Relaxed structures: Fe2Ir3Zn

Films of Fe2Ir3Zn with (101) faces were cut to different thicknesses. Each has the bulk's composition, and bare surfaces. Indices refer to the conventional cell of the ordered crystal (P4/mmm). On the tetragonal axes of the simpler crystal in which Fe and Zn aren't told apart, (101) is of the type {301}. The in-plane lattice was held at the bulk's, and all atoms relaxed.

The (101) surface of Fe2Ir3Zn (P4/mmm), 5.2 Å film, spin-polarized, relaxed in PBEsol:
12
Lattice="11.0445 0 0 0 2.6783 0 0 0 17.3369" pbc="T T F"
Fe 1.375 0 6.436
Ir 10.292 1.339 6.894
Ir 7.634 1.339 7.135
Zn 5.282 0 7.369
Ir 3.012 1.339 7.843
Fe 0.64 0 8.606
Fe 9.106 0 8.731
Ir 6.733 1.339 9.494
Zn 4.464 0 9.967
Ir 2.111 1.339 10.202
Ir 10.498 1.339 10.443
Fe 8.371 0 10.901

The (101) surface of Fe2Ir3Zn (P4/mmm), 7.8 Å film, spin-polarized, relaxed in PBEsol:
18
Lattice="11.0445 0 0 0 2.6783 0 0 0 19.9352" pbc="T T F"
Fe 1.568 0 6.676
Ir 7.33 1.339 6.711
Zn 5.145 0 7.181
Ir 10.605 1.339 7.416
Ir 3.102 1.339 8.124
Fe 8.625 0 8.339
Fe 1.067 0 9.029
Ir 6.675 1.339 9.213
Zn 4.548 0 9.968
Ir 10.07 1.339 9.968
Ir 2.421 1.339 10.723
Fe 8.029 0 10.907
Fe 0.471 0 11.596
Ir 5.994 1.339 11.811
Ir 9.536 1.339 12.52
Zn 3.951 0 12.754
Ir 1.766 1.339 13.224
Fe 7.528 0 13.26
